Relaxed structures: Zr4HfO10

Hydrostatic pressure was applied to Zr4HfO10. The atoms and the lattice relaxed at each pressure.

Zr4HfO10 (R-3m), at 4 GPa, relaxed in PBEsol:
{"group": "R-3m", "cell": {"a": 3.56, "c": 43.604}, "sites": [["Hf", "3a", 0, 0, 0], ["O", "6c", 0, 0, 0.0497], ["O", "6c", 0, 0, 0.15], ["O", "6c", 0, 0, 0.2501], ["O", "6c", 0, 0, 0.3498], ["O", "6c", 0, 0, 0.4499], ["Zr", "6c", 0, 0, 0.2001], ["Zr", "6c", 0, 0, 0.3998]]}

Zr4HfO10 (R-3m), at 8 GPa, relaxed in PBEsol:
{"group": "R-3m", "cell": {"a": 3.543, "c": 43.396}, "sites": [["Hf", "3a", 0, 0, 0], ["O", "6c", 0, 0, 0.0497], ["O", "6c", 0, 0, 0.15], ["O", "6c", 0, 0, 0.2501], ["O", "6c", 0, 0, 0.3498], ["O", "6c", 0, 0, 0.4499], ["Zr", "6c", 0, 0, 0.2001], ["Zr", "6c", 0, 0, 0.3998]]}

Zr4HfO10 (R-3m), at 12 GPa, relaxed in PBEsol:
{"group": "R-3m", "cell": {"a": 3.527, "c": 43.202}, "sites": [["Hf", "3a", 0, 0, 0], ["O", "6c", 0, 0, 0.0497], ["O", "6c", 0, 0, 0.15], ["O", "6c", 0, 0, 0.2501], ["O", "6c", 0, 0, 0.3498], ["O", "6c", 0, 0, 0.4499], ["Zr", "6c", 0, 0, 0.2], ["Zr", "6c", 0, 0, 0.3998]]}
